Relaxed structures: La3CI5

In La3CI5, every C atom was replaced by Si or Ge. Each began in the structure of La3CI5, and the atoms and the lattice relaxed within its symmetry.

La3CI5 (P-1), relaxed in PBEsol (VASP):
{"group": "P-1", "cell": {"a": 7.898, "b": 9.588, "c": 9.703, "alpha": 107.38, "beta": 97.16, "gamma": 104.92}, "sites": [["C", "2i", 0.0884, 0.0311, 0.0421], ["I", "2i", 0.0915, 0.3748, 0.8138], ["I", "2i", 0.1817, 0.7237, 0.6334], ["I", "2i", 0.2605, 0.0866, 0.4689], ["I", "2i", 0.3526, 0.4693, 0.2796], ["I", "2i", 0.4545, 0.8034, 0.0941], ["La", "2i", 0.0306, 0.7261, 0.9221], ["La", "2i", 0.1089, 0.0404, 0.7718], ["La", "2i", 0.3839, 0.1394, 0.1857]]}
